Relaxed structures: Al6P5Sb

One point defect at a time was put into Al6P5Sb: P-on-Al antisite (site 2 of 3); Al vacancy (site 3 of 3). The perfect cell has 36 atoms. Its lattice was held, and the atoms relaxed.

Al6P5Sb (C2), relaxed in r2SCAN:
{"group": "C2", "cell": {"a": 12.49, "b": 5.586, "c": 7.913, "beta": 108.41}, "sites": [["Al", "4c", 0.0016, 0.351, 0.2673], ["Al", "4c", 0.168, 0.8382, 0.5821], ["Al", "4c", 0.1786, 0.8104, 0.0907], ["P", "2b", 0, 0.0834, 0.5], ["P", "4c", 0.1668, 0.5835, 0.8271], ["P", "4c", 0.1693, 0.5845, 0.3407], ["Sb", "2a", 0, 0.0814, 0]]}

Al6P5Sb (C2), relaxed in PBEsol:
{"group": "C2", "cell": {"a": 12.463, "b": 5.574, "c": 7.899, "beta": 108.4}, "sites": [["Al", "4c", 0.0015, 0.3512, 0.2675], ["Al", "4c", 0.168, 0.8387, 0.582], ["Al", "4c", 0.1788, 0.8096, 0.0907], ["P", "2b", 0, 0.083, 0.5], ["P", "4c", 0.167, 0.5837, 0.8268], ["P", "4c", 0.1692, 0.5847, 0.3409], ["Sb", "2a", 0, 0.0812, 0]]}

Al6P5Sb (C2), relaxed in r2SCAN+D3(BJ)-ATM:
{"group": "C2", "cell": {"a": 12.447, "b": 5.567, "c": 7.886, "beta": 108.41}, "sites": [["Al", "4c", 0.0016, 0.3511, 0.2674], ["Al", "4c", 0.1679, 0.8383, 0.5821], ["Al", "4c", 0.1787, 0.8102, 0.0907], ["P", "2b", 0, 0.0832, 0.5], ["P", "4c", 0.1668, 0.5836, 0.827], ["P", "4c", 0.1693, 0.5846, 0.3408], ["Sb", "2a", 0, 0.0813, 0]]}

A neutral P-on-Al antisite (site 2 of 3) in Al6P5Sb (C2), 36-atom cell, relaxed in r2SCAN:
36
Lattice="3.7467 -2.793 7.5081 -2.4984 5.586 7.5084 -6.245 -8.379 0.0003" pbc="T T T"
P -2.526 -2.354 1.19
P -5.025 -5.075 2.437
Al -3.292 -6.605 3.031
Al -3.267 -1.079 3.054
Sb -1.272 0.434 3.737
Sb -1.255 -5.145 3.767
Al 0.734 -1.077 4.411
Al -5.496 -3.83 4.466
P -3.852 -7.872 4.944
P -3.748 -2.334 5.045
Al -1.886 -3.626 5.779
Al -1.894 1.937 5.759
P -6.229 -5.135 6.304
P 0.035 -2.323 6.318
Al -4.381 -6.502 6.858
Al 1.854 -3.737 6.894
Al -4.35 -0.907 6.878
P -2.499 -10.822 7.546
P -2.521 -5.113 7.537
P -2.47 0.455 7.522
Al -0.62 -6.496 8.095
Al -6.842 -3.741 8.129
Al -0.569 -0.891 8.129
P -5.033 -2.306 8.684
P 1.275 0.497 8.716
Al -3.09 -9.241 9.24
Al -3.121 -3.573 9.28
Al -3.101 1.946 9.262
P -1.221 -2.324 9.945
P -1.225 3.231 9.969
Al 0.503 1.75 10.617
Sb -3.772 -5.03 11.373
Al -1.715 -1.055 11.914
P 0.002 0.459 12.557
P -4.431 -3.55 13.372
P -2.392 -2.306 13.79

A neutral P-on-Al antisite (site 2 of 3) in Al6P5Sb (C2), 36-atom cell, relaxed in PBEsol:
36
Lattice="3.7386 -2.7871 7.4954 -2.4928 5.5741 7.4956 -6.2314 -8.3612 0.0002" pbc="T T T"
P -2.522 -2.351 1.182
P -5.016 -5.06 2.433
Al -3.286 -6.589 3.023
Al -3.262 -1.084 3.047
Sb -1.262 0.427 3.73
Sb -1.253 -5.129 3.763
Al 0.746 -1.081 4.407
Al -5.484 -3.824 4.461
P -3.816 -7.864 4.944
P -3.743 -2.327 5.038
Al -1.883 -3.612 5.778
Al -1.894 1.928 5.751
P -6.215 -5.131 6.291
P 0.036 -2.314 6.312
Al -4.365 -6.488 6.848
Al 1.851 -3.728 6.882
Al -4.351 -0.901 6.861
P -2.487 -10.795 7.518
P -2.519 -5.098 7.531
P -2.471 0.45 7.512
Al -0.626 -6.48 8.079
Al -6.824 -3.735 8.112
Al -0.566 -0.882 8.117
P -5.024 -2.297 8.666
P 1.278 0.499 8.703
Al -3.079 -9.225 9.219
Al -3.093 1.948 9.244
Al -3.115 -3.558 9.267
P -1.212 -2.317 9.926
P -1.216 3.225 9.949
Al 0.504 1.743 10.602
Sb -3.764 -5.014 11.359
Al -1.711 -1.058 11.892
P 0 0.456 12.538
P -4.428 -3.542 13.352
P -2.419 -2.311 13.759

A neutral P-on-Al antisite (site 2 of 3) in Al6P5Sb (C2), 36-atom cell, relaxed in r2SCAN+D3(BJ)-ATM:
36
Lattice="3.7337 -2.7834 7.4824 -2.4897 5.5667 7.4827 -6.2234 -8.3501 0.0003" pbc="T T T"
P -2.518 -2.347 1.184
P -5.009 -5.055 2.427
Al -3.282 -6.58 3.018
Al -3.256 -1.078 3.043
Sb -1.267 0.431 3.724
Sb -1.251 -5.127 3.755
Al 0.733 -1.075 4.396
Al -5.479 -3.816 4.451
P -3.835 -7.846 4.926
P -3.736 -2.326 5.028
Al -1.888 1.929 5.74
Al -1.88 -3.613 5.762
P -6.207 -5.119 6.282
P 0.036 -2.314 6.297
Al -4.364 -6.48 6.833
Al 1.848 -3.725 6.87
Al -4.336 -0.904 6.853
P -2.489 -10.787 7.519
P -2.513 -5.095 7.514
P -2.462 0.451 7.497
Al -0.62 -6.473 8.066
Al -6.817 -3.73 8.101
Al -0.566 -0.886 8.101
P -5.016 -2.297 8.653
P 1.272 0.497 8.686
Al -3.079 -9.211 9.206
Al -3.112 -3.56 9.249
Al -3.09 1.94 9.23
P -1.215 -2.316 9.91
P -1.219 3.219 9.934
Al 0.503 1.744 10.582
Sb -3.761 -5.007 11.341
Al -1.708 -1.053 11.872
P 0.002 0.457 12.514
P -4.418 -3.533 13.334
P -2.388 -2.3 13.741

A neutral Al vacancy (site 3 of 3) in Al6P5Sb (C2), 36-atom cell, relaxed in r2SCAN:
35
Lattice="3.7467 -2.793 7.5081 -2.4984 5.586 7.5084 -6.245 -8.379 0.0003" pbc="T T T"
P -2.503 -2.29 1.216
P -5.013 -5.088 2.511
Al -3.217 -6.672 2.977
Al -3.222 -1.014 3.073
Sb -1.305 -5.119 3.789
Sb -1.188 0.463 3.82
Al 0.759 -1.219 4.355
P -3.374 -8.52 4.556
Al -5.464 -3.929 4.58
P -3.794 -2.303 5.018
Al -1.879 2.032 5.783
Al -1.953 -3.657 5.852
P -6.205 -5.17 6.348
P -0.012 -2.316 6.319
Al -4.37 -0.868 6.842
Al 1.835 -3.677 6.9
P -2.495 0.458 7.475
P -2.508 -10.737 7.638
P -2.553 -5.14 7.57
Al -6.83 -3.757 8.086
Al -0.563 -0.839 8.123
Al -0.652 -6.376 8.191
P -5.01 -2.293 8.592
P 1.255 0.536 8.679
Al -3.068 -3.549 9.175
Al -3.159 1.905 9.22
Al -3.158 -9.146 9.298
P -1.3 3.166 9.879
P -1.205 -2.274 9.981
Al 0.424 1.675 10.534
Sb -4.078 -4.828 11.257
Al -1.764 -1.011 11.94
P -0.031 0.492 12.574
Al -4.272 -3.583 13.61
P -2.429 -2.21 13.896

A neutral Al vacancy (site 3 of 3) in Al6P5Sb (C2), 36-atom cell, relaxed in PBEsol:
35
Lattice="3.7386 -2.7871 7.4954 -2.4928 5.5741 7.4956 -6.2314 -8.3612 0.0002" pbc="T T T"
P -2.501 -2.281 1.207
P -5.016 -5.067 2.515
Al -3.226 -6.657 2.979
Al -3.21 -1.012 3.073
Sb -1.308 -5.103 3.793
Sb -1.177 0.471 3.817
Al 0.755 -1.232 4.35
P -3.356 -8.526 4.541
Al -5.505 -3.899 4.583
P -3.797 -2.3 5.01
Al -1.856 2.045 5.791
Al -1.973 -3.654 5.865
P -0.029 -2.313 6.316
P -6.119 -5.212 6.371
Al -4.36 -0.863 6.829
Al 1.829 -3.665 6.878
P -2.48 0.452 7.46
P -2.5 -10.731 7.639
P -2.615 -5.17 7.551
Al -6.803 -3.764 8.07
Al -0.538 -0.818 8.116
Al -0.674 -6.348 8.186
P -4.999 -2.286 8.582
P 1.28 0.602 8.58
Al -3.05 -3.536 9.149
Al -3.158 1.896 9.2
Al -3.171 -9.108 9.272
P -1.292 3.149 9.86
P -1.191 -2.262 9.958
Al 0.435 1.649 10.489
Sb -4.062 -4.826 11.229
Al -1.755 -1.009 11.918
P -0.017 0.492 12.545
Al -4.257 -3.575 13.607
P -2.419 -2.189 13.883

A neutral Al vacancy (site 3 of 3) in Al6P5Sb (C2), 36-atom cell, relaxed in r2SCAN+D3(BJ)-ATM:
35
Lattice="3.7337 -2.7834 7.4824 -2.4897 5.5667 7.4827 -6.2234 -8.3501 0.0003" pbc="T T T"
P -2.496 -2.281 1.209
P -5.001 -5.066 2.505
Al -3.213 -6.647 2.973
Al -3.21 -1.01 3.063
Sb -1.301 -5.101 3.778
Sb -1.182 0.464 3.806
Al 0.754 -1.218 4.343
P -3.364 -8.489 4.551
Al -5.464 -3.904 4.566
P -3.786 -2.294 5
Al -1.956 -3.648 5.836
Al -1.866 2.028 5.767
P -6.162 -5.168 6.333
P -0.018 -2.311 6.299
Al -4.354 -0.865 6.82
Al 1.828 -3.665 6.872
P -2.484 0.456 7.449
P -2.563 -5.137 7.542
P -2.497 -10.707 7.613
Al -6.801 -3.751 8.058
Al -0.555 -0.831 8.094
Al -0.656 -6.352 8.165
P -4.994 -2.284 8.567
P 1.26 0.551 8.623
Al -3.056 -3.537 9.141
Al -3.15 1.898 9.188
Al -3.15 -9.11 9.26
P -1.294 3.153 9.846
P -1.198 -2.264 9.943
Al 0.43 1.666 10.488
Sb -4.057 -4.814 11.221
Al -1.754 -1.007 11.898
P -0.025 0.491 12.526
Al -4.255 -3.568 13.572
P -2.418 -2.198 13.85
